Crystal record: BaAg2SbAs (P4/mmm)

This crystal was modelled from BaAg2Sb2 (I4/mmm) by making a 2 + 2 superlattice of Sb and As (001) planes (on the ordered crystal's own axes).

Method
Structure relaxed by r2SCAN in the program VASP. Relaxed separately: PBEsol (VASP) and the machine-learned potential MACE-MPA-0.

Computing times, on virtual CPUs of a shared Intel Xeon server
Method | k-points | One run
r2SCAN (VASP) | 7×7×3 | 3.8 min on 2 CPUs
PBEsol (VASP) | 7×7×3 | 3.1 min on 1 CPU
TM (VASP) | 7×7×3 | 6.6 min on 1 CPU
MACE-MPA-0 | n/a | under 1 s on 1 CPU
One run is the wall time to compute the 10-atom cell from scratch, at fixed geometry with those k-points, plus any analysis of its bands, orbitals and charges, which differs between methods.

The density of states is a broadened average over interpolated bands, and can be 20% or more from the value at the Fermi level itself.

Properties
Method | Formation energy (eV/atom) | Volume per atom (Å³) | Density of states within 0.4 eV of E_F (states/eV per atom)
r2SCAN | −0.569 | 25.71 | 0.32
PBEsol | −0.500 | 24.56 | 0.36
MACE-MPA-0 | −0.492 | 26.04 | n/a

It has no band gap in r2SCAN.

Stability
At 0 K, MACE-MPA-0 finds it unstable, with imaginary vibration at the zone centre (down to 28i cm⁻¹).

Structure
The crystal is tetragonal (P4/mmm). Its primitive cell in extended XYZ format, in Å:
10
Lattice="0 -4.6507 0 -4.6507 0 0 0 0 -11.8854" pbc="T T T"
Ag 0 -2.325 -8.695
Ag -2.325 0 -3.19
Ag -2.325 0 -8.695
Ag 0 -2.325 -3.19
As 0 0 -7.193
As 0 0 -4.692
Sb -2.325 -2.325 -1.596
Sb -2.325 -2.325 -10.289
Ba 0 0 0
Ba -2.325 -2.325 -5.943